Trigonal W2Co3NiSi6 from first principles

W2Co3NiSi6 was built from V2Co3NiSi6 (R3m; itself made from CoSi2 by substitution) by replacing V by W.

How was it computed?
We optimised the atoms and lattice with plane-wave r2SCAN in VASP, keeping the symmetry. For comparison we relaxed it with PBEsol (VASP) and the machine-learned potential MACE-MPA-0.

Computing times, on virtual CPUs of a shared AMD EPYC server
Method | k-points | One run
r2SCAN (VASP) | 9×9×9 | 3.9 min on 16 CPUs
PBEsol (VASP) | 9×9×9 | 2.5 min on 8 CPUs
revTPSS (VASP) | 9×9×9 | 12 min on 8 CPUs
mBEEF (VASP) | 9×9×9 | 7.2 min on 8 CPUs
MACE-MPA-0 | n/a | under 1 s on 1 CPU
One run is the wall time to compute the 12-atom cell from scratch, at fixed geometry with those k-points, plus any analysis of its bands, orbitals and charges, which differs between methods.

The properties listed below are for a state with no moment on Co or Ni. The density of states is a broadened average over interpolated bands, and can be 20% or more from the value at the Fermi level itself.

What does the calculation predict?
Property | Method and value
Formation energy (eV/atom) | r2SCAN gives −0.177, PBEsol gives −0.305, MACE-MPA-0 gives −0.247
Volume per atom (Å³) | r2SCAN gives 13.40, PBEsol gives 13.33, MACE-MPA-0 gives 13.67
Bulk modulus (GPa) | MACE-MPA-0 gives 183
Density of states within 0.4 eV of E_F (states/eV per atom) | r2SCAN gives 0.45, PBEsol gives 0.48

It has no band gap in r2SCAN, and the states at the Fermi level are mainly Co d and W d.

What is known of its stability?
At 0 K, MACE-MPA-0 finds no imaginary vibration in a supercell of 48 atoms.

Where are the atoms?
data_W2Co3NiSi6
_symmetry_space_group_name_H-M 'R3m'
_symmetry_Int_Tables_number 160
_cell_length_a 3.8
_cell_length_b 3.8
_cell_length_c 38.557
_cell_angle_alpha 90
_cell_angle_beta 90
_cell_angle_gamma 120
loop_
_atom_site_label
_atom_site_fract_x
_atom_site_fract_y
_atom_site_fract_z
Si1 0 0 0.063
Si2 0 0 0.6891
Si3 0 0 0.8079
Si4 0 0 0.4346
Si5 0 0 0.3151
Si6 0 0 0.9407
W1 0 0 0.5644
W2 0 0 0.1851
Co1 0 0 0.7476
Co2 0 0 0.4938
Co3 0 0 0.2566
Ni1 0 0 0.0021